Relaxed structures: CoPt7

In CoPt7, the spins of the Co atoms were started parallel, alternating in sign from one plane of Co to the next, or absent. The atoms, the lattice and the sizes of the moments relaxed in each state.

CoPt7 (Fm-3m), spins ferromagnetic, relaxed in PBEsol (VASP):
{"group": "Fm-3m", "cell": {"a": 7.756}, "sites": [["Co", "4a", 0, 0, 0], ["Pt", "4b", 0, 0, 0.5], ["Pt", "24d", 0, 0.25, 0.25]]}

CoPt7 (Fm-3m), spins ferromagnetic, relaxed in r2SCAN (our DFT code):
{"group": "Fm-3m", "cell": {"a": 7.821}, "sites": [["Co", "4a", 0, 0, 0], ["Pt", "4b", 0, 0, 0.5], ["Pt", "24d", 0, 0.25, 0.25]]}

CoPt7 (started in Fm-3m), spins alternating (001) planes, relaxed in PBEsol (VASP):
{"group": "I4/mmm", "cell": {"a": 5.487, "c": 7.752}, "sites": [["Co", "2a", 0, 0, 0], ["Pt", "2b", 0, 0, 0.5], ["Pt", "4c", 0, 0.5, 0], ["Pt", "8f", 0.25, 0.25, 0.25]]}

CoPt7 (started in Fm-3m), spins alternating (001) planes, relaxed in r2SCAN (our DFT code):
{"group": "I4/mmm", "cell": {"a": 5.531, "c": 7.818}, "sites": [["Co", "2a", 0, 0, 0], ["Pt", "2b", 0, 0, 0.5], ["Pt", "4c", 0, 0.5, 0], ["Pt", "8f", 0.25, 0.25, 0.25]]}

CoPt7 (started in Fm-3m), spins alternating (111) planes, relaxed in PBEsol (VASP):
{"group": "R-3m", "cell": {"a": 5.483, "c": 13.442}, "sites": [["Co", "3a", 0, 0, 0], ["Pt", "3b", 0, 0, 0.5], ["Pt", "9d", 0, 0.5, 0.5], ["Pt", "9e", 0, 0.5, 0]]}

CoPt7 (Fm-3m), spins alternating (111) planes, relaxed in r2SCAN (our DFT code):
{"group": "Fm-3m", "cell": {"a": 7.818}, "sites": [["Co", "4a", 0, 0, 0], ["Pt", "4b", 0, 0, 0.5], ["Pt", "24d", 0, 0.25, 0.25]]}

CoPt7 (Fm-3m), no spin, relaxed in PBEsol (VASP):
{"group": "Fm-3m", "cell": {"a": 7.739}, "sites": [["Co", "4a", 0, 0, 0], ["Pt", "4b", 0, 0, 0.5], ["Pt", "24d", 0, 0.25, 0.25]]}

CoPt7 (Fm-3m), no spin, relaxed in r2SCAN (our DFT code):
{"group": "Fm-3m", "cell": {"a": 7.784}, "sites": [["Co", "4a", 0, 0, 0], ["Pt", "4b", 0, 0, 0.5], ["Pt", "24d", 0, 0.25, 0.25]]}
